Relaxed structures: HfTiNbN3

The Ti and Hf atoms of HfTiNbN3 were arranged in different patterns on the sites that they share. All patterns used one cell of 12 atoms with 4 of these sites, and the atoms and the lattice relaxed.

HfTiNbN3 (I4mm), relaxed in PBEsol (VASP):
{"group": "I4mm", "cell": {"a": 3.094, "c": 13.15}, "sites": [["Hf", "2a", 0, 0, 0.5018], ["N", "2a", 0, 0, 0.0021], ["N", "2a", 0, 0, 0.3332], ["N", "2a", 0, 0, 0.664], ["Nb", "2a", 0, 0, 0.825], ["Ti", "2a", 0, 0, 0.174]]}
